Relaxed structures: NbMoS3Se

The amount of Cl in NbMoS3Se was varied, by putting it in place of one S atom (site 2 of 6) in cells of 36 and 12 atoms. In each cell the atoms and the lattice relaxed.

NbMoS3Se (P3m1), relaxed in r2SCAN+D3(BJ) (VASP):
{"group": "P3m1", "cell": {"a": 3.282, "c": 24.722}, "sites": [["Mo", "1b", "1/3", "2/3", 0.372], ["Mo", "1c", "2/3", "1/3", 0.1291], ["Nb", "1b", "1/3", "2/3", 0.8745], ["Nb", "1c", "2/3", "1/3", 0.6296], ["S", "1b", "1/3", "2/3", 0.1896], ["S", "1b", "1/3", "2/3", 0.6916], ["S", "1c", "2/3", "1/3", 0.3107], ["S", "1c", "2/3", "1/3", 0.4335], ["S", "1c", "2/3", "1/3", 0.8113], ["S", "1c", "2/3", "1/3", 0.9379], ["Se", "1b", "1/3", "2/3", 0.0612], ["Se", "1b", "1/3", "2/3", 0.5589]]}

NbMoS3Se (P3m1), relaxed in PBE+D3(BJ) (GPAW):
{"group": "P3m1", "cell": {"a": 3.255, "c": 24.196}, "sites": [["Mo", "1b", "1/3", "2/3", 0.372], ["Mo", "1c", "2/3", "1/3", 0.1289], ["Nb", "1b", "1/3", "2/3", 0.8747], ["Nb", "1c", "2/3", "1/3", 0.6299], ["S", "1b", "1/3", "2/3", 0.1912], ["S", "1b", "1/3", "2/3", 0.6939], ["S", "1c", "2/3", "1/3", 0.3088], ["S", "1c", "2/3", "1/3", 0.4354], ["S", "1c", "2/3", "1/3", 0.8096], ["S", "1c", "2/3", "1/3", 0.9401], ["Se", "1b", "1/3", "2/3", 0.0587], ["Se", "1b", "1/3", "2/3", 0.5568]]}

Cl substituting for S (site 2 of 6) in NbMoS3Se (P3m1), 5.56% Cl, relaxed in r2SCAN+D3(BJ) (VASP):
{"group": "P31m", "cell": {"a": 5.695, "c": 24.58}, "sites": [["Cl", "1a", 0, 0, 0.81], ["Mo", "1a", 0, 0, 0.6276], ["Mo", "2b", "1/3", "2/3", 0.6276], ["Mo", "3c", 0, 0.6566, 0.8739], ["Nb", "1a", 0, 0, 0.124], ["Nb", "2b", "1/3", "2/3", 0.1239], ["Nb", "3c", 0, 0.6667, 0.3698], ["S", "1a", 0, 0, 0.3076], ["S", "2b", "1/3", "2/3", 0.3076], ["S", "2b", "1/3", "2/3", 0.8132], ["S", "3c", 0, 0.6665, 0.6892], ["S", "3c", 0, 0.6666, 0.1871], ["S", "3c", 0, 0.6667, 0.5657], ["S", "3c", 0, 0.6668, 0.06], ["Se", "1a", 0, 0, 0.4408], ["Se", "1a", 0, 0, 0.9401], ["Se", "2b", "1/3", "2/3", 0.4408], ["Se", "2b", "1/3", "2/3", 0.9432]]}

Cl substituting for S (site 2 of 6) in NbMoS3Se (P3m1), 5.56% Cl, relaxed in PBE+D3(BJ) (GPAW):
{"group": "P31m", "cell": {"a": 5.641, "c": 24.08}, "sites": [["Cl", "1a", 0, 0, 0.8092], ["Mo", "1a", 0, 0, 0.6272], ["Mo", "2b", "1/3", "2/3", 0.6271], ["Mo", "3c", 0, 0.6582, 0.8745], ["Nb", "1a", 0, 0, 0.124], ["Nb", "2b", "1/3", "2/3", 0.124], ["Nb", "3c", 0, 0.6667, 0.3693], ["S", "1a", 0, 0, 0.305], ["S", "2b", "1/3", "2/3", 0.305], ["S", "2b", "1/3", "2/3", 0.8118], ["S", "3c", 0, 0.6663, 0.6905], ["S", "3c", 0, 0.6666, 0.1891], ["S", "3c", 0, 0.6667, 0.0582], ["S", "3c", 0, 0.6667, 0.5633], ["Se", "1a", 0, 0, 0.4426], ["Se", "1a", 0, 0, 0.9437], ["Se", "2b", "1/3", "2/3", 0.4426], ["Se", "2b", "1/3", "2/3", 0.9464]]}

Cl substituting for S (site 2 of 6) in NbMoS3Se (P3m1), 16.7% Cl, relaxed in r2SCAN+D3(BJ) (VASP):
12
Lattice="3.2818 0 0 -1.6409 2.8422 0 0 0 24.8952" pbc="T T T"
Se 0 1.895 1.404
Mo 1.641 0.947 3.041
Cl 0 1.895 4.772
S 1.641 0.947 7.821
Mo 0 1.895 9.339
S 1.641 0.947 10.861
Se 0 1.895 13.949
Nb 1.641 0.947 15.697
S 0 1.895 17.231
S 1.641 0.947 20.19
Nb 0 1.895 21.749
S 1.641 0.947 23.319

Cl substituting for S (site 2 of 6) in NbMoS3Se (P3m1), 16.7% Cl, relaxed in PBE+D3(BJ) (GPAW):
12
Lattice="3.2537 0 0 -1.6269 2.8178 0 0 0 24.4189" pbc="T T T"
Se 0 1.879 1.292
Mo 1.627 0.939 2.958
Cl 0 1.879 4.685
S 1.627 0.939 7.656
Mo 0 1.879 9.186
S 1.627 0.939 10.722
Se 0 1.879 13.646
Nb 1.627 0.939 15.413
S 0 1.879 16.962
S 1.627 0.939 19.755
Nb 0 1.879 21.328
S 1.627 0.939 22.91
